Relaxed structures: IO2F

Biaxial strain was applied to IO2F in the (010) plane. Positive strain is tensile. Indices refer to the conventional cell of the ordered crystal (Cc). The atoms and the rest of the lattice relaxed, so that the only stress is the imposed one.

IO2F (Cc), relaxed in rVV10 (our DFT code):
{"group": "Cc", "cell": {"a": 8.479, "b": 5.495, "c": 5.81, "beta": 109.95}, "sites": [["F", "4a", 0.4021, 0.1124, 0.7433], ["I", "4a", 0.4931, 0.281, 0.4966], ["O", "4a", 0.0675, 0.0484, 0.7129], ["O", "4a", 0.188, 0.3813, 0.0923]]}

IO2F (Cc), relaxed in r2SCAN+D3(BJ) (our DFT code) (doubtful: it relaxed to a cell whose proportions differ from the given one's by over 8%):
{"group": "Cc", "cell": {"a": 8.08, "b": 5.692, "c": 5.613, "beta": 104.89}, "sites": [["F", "4a", 0.4129, 0.126, 0.768], ["I", "4a", 0.489, 0.2863, 0.5024], ["O", "4a", 0.0637, 0.0368, 0.711], ["O", "4a", 0.1851, 0.3631, 0.0637]]}

IO2F (Cc), relaxed in HSE06+D3(BJ) (our DFT code) (doubtful: it relaxed to a cell whose proportions differ from the given one's by over 8%):
{"group": "Cc", "cell": {"a": 8.072, "b": 5.753, "c": 5.56, "beta": 104.67}, "sites": [["F", "4a", 0.4157, 0.1219, 0.7658], ["I", "4a", 0.4895, 0.2863, 0.5036], ["O", "4a", 0.06, 0.0306, 0.7144], ["O", "4a", 0.1854, 0.3576, 0.0613]]}

IO2F (Cc), relaxed in PBEsol+D3(BJ) (SIESTA) (doubtful: this method may have relaxed the cell to another structure than the given one):
{"group": "Cc", "cell": {"a": 8.184, "b": 5.125, "c": 5.802, "beta": 111.81}, "sites": [["F", "4a", 0.105, 0.4008, 0.751], ["I", "4a", 0.0157, 0.2265, 0.0274], ["O", "4a", 0.3063, 0.0962, 0.4018], ["O", "4a", 0.4223, 0.4347, 0.7748]]}

IO2F (Cc), +1% biaxial strain in the (010) plane, relaxed in rVV10 (our DFT code):
{"group": "Cc", "cell": {"a": 8.564, "b": 5.451, "c": 5.869, "beta": 109.95}, "sites": [["F", "4a", 0.4022, 0.1116, 0.7404], ["I", "4a", 0.4944, 0.2812, 0.4985], ["O", "4a", 0.067, 0.0508, 0.7121], ["O", "4a", 0.1871, 0.3829, 0.0941]]}

IO2F (Cc), +1% biaxial strain in the (010) plane, relaxed in r2SCAN+D3(BJ) (our DFT code) (doubtful: it relaxed to a cell whose proportions differ from the given one's by over 8%):
{"group": "Cc", "cell": {"a": 8.16, "b": 5.638, "c": 5.669, "beta": 104.87}, "sites": [["F", "4a", 0.4125, 0.1254, 0.7654], ["I", "4a", 0.4904, 0.2864, 0.5039], ["O", "4a", 0.0635, 0.0396, 0.7098], ["O", "4a", 0.1843, 0.3652, 0.066]]}

IO2F (Cc), +1% biaxial strain in the (010) plane, relaxed in HSE06+D3(BJ) (our DFT code) (doubtful: it relaxed to a cell whose proportions differ from the given one's by over 8%):
{"group": "Cc", "cell": {"a": 8.153, "b": 5.703, "c": 5.617, "beta": 104.71}, "sites": [["F", "4a", 0.4154, 0.1207, 0.7626], ["I", "4a", 0.4908, 0.2863, 0.5051], ["O", "4a", 0.0599, 0.0327, 0.7138], ["O", "4a", 0.1845, 0.3594, 0.0636]]}

IO2F (Cc), +1% biaxial strain in the (010) plane, relaxed in PBEsol+D3(BJ) (SIESTA) (doubtful: this method may have relaxed the cell to another structure than the given one):
{"group": "Cc", "cell": {"a": 8.272, "b": 5.071, "c": 5.861, "beta": 111.87}, "sites": [["F", "4a", 0.1057, 0.4022, 0.7549], ["I", "4a", 0.0142, 0.226, 0.0261], ["O", "4a", 0.3079, 0.0935, 0.4012], ["O", "4a", 0.4216, 0.4346, 0.7726]]}

IO2F (Cc), +2% biaxial strain in the (010) plane, relaxed in rVV10 (our DFT code):
{"group": "Cc", "cell": {"a": 8.648, "b": 5.411, "c": 5.927, "beta": 109.95}, "sites": [["F", "4a", 0.4024, 0.1108, 0.7378], ["I", "4a", 0.4957, 0.2815, 0.5004], ["O", "4a", 0.0665, 0.0529, 0.7112], ["O", "4a", 0.1862, 0.3843, 0.0957]]}

IO2F (Cc), +2% biaxial strain in the (010) plane, relaxed in r2SCAN+D3(BJ) (our DFT code) (doubtful: it relaxed to a cell whose proportions differ from the given one's by over 8%):
{"group": "Cc", "cell": {"a": 8.241, "b": 5.587, "c": 5.725, "beta": 104.87}, "sites": [["F", "4a", 0.4122, 0.1248, 0.7626], ["I", "4a", 0.4917, 0.2866, 0.5055], ["O", "4a", 0.0635, 0.0421, 0.7089], ["O", "4a", 0.1833, 0.3673, 0.0681]]}

IO2F (Cc), +2% biaxial strain in the (010) plane, relaxed in HSE06+D3(BJ) (our DFT code) (doubtful: it relaxed to a cell whose proportions differ from the given one's by over 8%):
{"group": "Cc", "cell": {"a": 8.234, "b": 5.658, "c": 5.673, "beta": 104.71}, "sites": [["F", "4a", 0.4152, 0.12, 0.76], ["I", "4a", 0.4921, 0.2864, 0.5066], ["O", "4a", 0.0597, 0.035, 0.7128], ["O", "4a", 0.1837, 0.3611, 0.0657]]}

IO2F (Cc), +2% biaxial strain in the (010) plane, relaxed in PBEsol+D3(BJ) (SIESTA) (doubtful: this method may have relaxed the cell to another structure than the given one):
{"group": "Cc", "cell": {"a": 8.354, "b": 5.018, "c": 5.919, "beta": 111.87}, "sites": [["F", "4a", 0.1059, 0.4027, 0.7577], ["I", "4a", 0.0129, 0.2255, 0.025], ["O", "4a", 0.3093, 0.0912, 0.4008], ["O", "4a", 0.4212, 0.4337, 0.7713]]}

IO2F (Cc), +3% biaxial strain in the (010) plane, relaxed in rVV10 (our DFT code):
{"group": "Cc", "cell": {"a": 8.733, "b": 5.376, "c": 5.985, "beta": 109.95}, "sites": [["F", "4a", 0.4028, 0.1101, 0.7352], ["I", "4a", 0.4969, 0.2817, 0.5025], ["O", "4a", 0.0658, 0.0548, 0.7103], ["O", "4a", 0.1853, 0.3855, 0.0971]]}

IO2F (Cc), +3% biaxial strain in the (010) plane, relaxed in r2SCAN+D3(BJ) (our DFT code) (doubtful: it relaxed to a cell whose proportions differ from the given one's by over 8%):
{"group": "Cc", "cell": {"a": 8.321, "b": 5.54, "c": 5.782, "beta": 104.87}, "sites": [["F", "4a", 0.412, 0.1241, 0.7599], ["I", "4a", 0.4929, 0.2868, 0.5071], ["O", "4a", 0.0634, 0.0444, 0.7083], ["O", "4a", 0.1823, 0.3693, 0.0698]]}

IO2F (Cc), +3% biaxial strain in the (010) plane, relaxed in HSE06+D3(BJ) (our DFT code) (doubtful: it relaxed to a cell whose proportions differ from the given one's by over 8%):
{"group": "Cc", "cell": {"a": 8.315, "b": 5.619, "c": 5.728, "beta": 104.71}, "sites": [["F", "4a", 0.4151, 0.1193, 0.7574], ["I", "4a", 0.4933, 0.2865, 0.5082], ["O", "4a", 0.0595, 0.0369, 0.7119], ["O", "4a", 0.1828, 0.3627, 0.0675]]}

IO2F (Cc), +3% biaxial strain in the (010) plane, relaxed in PBEsol+D3(BJ) (SIESTA) (doubtful: it relaxed to a cell whose proportions differ from the given one's by over 8%):
{"group": "Cc", "cell": {"a": 8.436, "b": 4.967, "c": 5.977, "beta": 111.87}, "sites": [["F", "4a", 0.1061, 0.4047, 0.7612], ["I", "4a", 0.0116, 0.2249, 0.0238], ["O", "4a", 0.311, 0.0884, 0.4012], ["O", "4a", 0.4205, 0.4341, 0.7687]]}

IO2F (Cc), +3% biaxial strain in the (010) plane, other dimensions held, relaxed in rVV10 (our DFT code):
{"group": "Cc", "cell": {"a": 8.733, "b": 5.495, "c": 5.985, "beta": 109.95}, "sites": [["F", "4a", 0.4044, 0.1094, 0.7346], ["I", "4a", 0.4967, 0.282, 0.5043], ["O", "4a", 0.0636, 0.0496, 0.7102], ["O", "4a", 0.186, 0.3793, 0.096]]}

IO2F (Cc), +3% biaxial strain in the (010) plane, other dimensions held, relaxed in r2SCAN+D3(BJ) (our DFT code) (doubtful: it relaxed to a cell whose proportions differ from the given one's by over 8%):
{"group": "Cc", "cell": {"a": 8.321, "b": 5.692, "c": 5.782, "beta": 104.87}, "sites": [["F", "4a", 0.4142, 0.1226, 0.7587], ["I", "4a", 0.4924, 0.2877, 0.5089], ["O", "4a", 0.0613, 0.0372, 0.711], ["O", "4a", 0.1828, 0.3616, 0.0665]]}

IO2F (Cc), +3% biaxial strain in the (010) plane, other dimensions held, relaxed in HSE06+D3(BJ) (our DFT code) (doubtful: it relaxed to a cell whose proportions differ from the given one's by over 8%):
{"group": "Cc", "cell": {"a": 8.315, "b": 5.753, "c": 5.728, "beta": 104.71}, "sites": [["F", "4a", 0.4171, 0.1187, 0.7562], ["I", "4a", 0.4929, 0.2875, 0.5099], ["O", "4a", 0.0575, 0.0309, 0.7144], ["O", "4a", 0.1832, 0.356, 0.0646]]}

IO2F (Cc), +3% biaxial strain in the (010) plane, other dimensions held, relaxed in PBEsol+D3(BJ) (SIESTA) (doubtful: this method may have relaxed the cell to another structure than the given one):
{"group": "Cc", "cell": {"a": 8.436, "b": 5.123, "c": 5.977, "beta": 111.87}, "sites": [["F", "4a", 0.105, 0.416, 0.7663], ["I", "4a", 0.0117, 0.2248, 0.0212], ["O", "4a", 0.3103, 0.0956, 0.4023], ["O", "4a", 0.4223, 0.443, 0.7651]]}
